Trigonal Ca3In3Sn2VO14 from first principles

This crystal was modelled from Ca3Al3Si2NbO14 (P321) by replacing Si by Sn, then replacing Nb by V, then replacing Al by In.

The geometry is from r2SCAN (VASP, 520 eV cutoff) under symmetry constraints. Single-point runs followed with the hybrid HSE06 (VASP). Values from PBEsol (VASP) follow a separate relaxation.

Computing times, on virtual CPUs of a shared Intel Xeon server
Method | k-points | One run
r2SCAN (VASP) | 3×3×4 | not given
PBEsol (VASP) | 3×3×4 | not given
mBJ (VASP) | 3×3×4 | not given
rSCAN (GPAW) | 3×3×4 | 43 min on 8 CPUs
HSE06 (VASP) | 2×2×2 | not given
DD-r2SCANH (VASP) | 2×2×2 | not given
PBEsol+DMFT (w2dynamics) | 6×4×4 | not given
One run is the wall time to compute the 23-atom cell from scratch, at fixed geometry with those k-points, plus any analysis of its bands, orbitals and charges, which differs between methods. One run of DD-r2SCANH (VASP) leaves out the run for its permittivity. DMFT's k-points and times are for primitive cells, which can have fewer atoms, and one run covers its bands and all the iterations of its loop.

A machine-learned potential finds that this structure, once disturbed, distorts and gains at least 18 meV per atom. Optical values are for the mean permittivity over polarisations, from direct transitions, broadened by 0.1 eV or more, and lack excitons, local fields and phonons. They have a k-mesh of their own, which can leave them a few per cent off. For HSE06 they come from the transitions of r2SCAN, all moved by the difference between the direct gaps, which can jump by a few tenths of an eV where that gap changes its k-point or its bands. The onset of absorption is not the band gap. In tests on known crystals, it was typically 23% too low in PBEsol and 8% too low in r2SCAN, but 9% too high with the hybrid HSE06.

data_Ca3In3Sn2VO14
_symmetry_space_group_name_H-M 'P321'
_symmetry_Int_Tables_number 150
_cell_length_a 8.465
_cell_length_b 8.465
_cell_length_c 5.286
_cell_angle_alpha 90
_cell_angle_beta 90
_cell_angle_gamma 120
loop_
_atom_site_label
_atom_site_fract_x
_atom_site_fract_y
_atom_site_fract_z
O1 0.6667 0.3333 0.1834
O2 0.1896 0.0314 0.2272
O3 0.1232 0.6593 0.2821
In1 0 0.7726 0.5
Sn1 0.3333 0.6667 0.4514
Ca1 0 0.4159 0
V1 0 0 0

Method | Band gap (eV) | Formation energy (eV/atom) | Volume per atom (Å³) | Onset of strong absorption (10 per μm), in eV
r2SCAN | 1.86 | −2.216 | 14.26 | n/a
HSE06 | 3.04 | n/a | n/a | 3.36
PBEsol | 1.43 | −2.058 | 14.11 | n/a

In r2SCAN the gap is nearly direct; the valence edge is mainly O p; the conduction edge is mainly V d. OptPBE-vdW in the program VASP disagrees on the onset of strong absorption (10 per μm), giving 1.89 eV. The Bethe-Salpeter method HSE06+BSE in the program VASP has no result, as it failed a test of convergence. Dynamical mean-field theory (PBEsol+DMFT in w2dynamics; U = 5.8 eV and J = 0.64 eV on V d; a static U of 8 eV on O p) describes the paramagnet at 600 K. Such results depend on U and J, and a gap is typically 0.6 eV off. The paramagnet is an insulator, whose states are 1% V d just below the gap and 80% just above. It has a gap of about 2.2 eV and no large unscreened d moment.

At 0 K, the machine-learned potential PET-OMAD-S+D3(BJ) finds it unstable, with imaginary vibration at the zone centre (down to 124i cm⁻¹).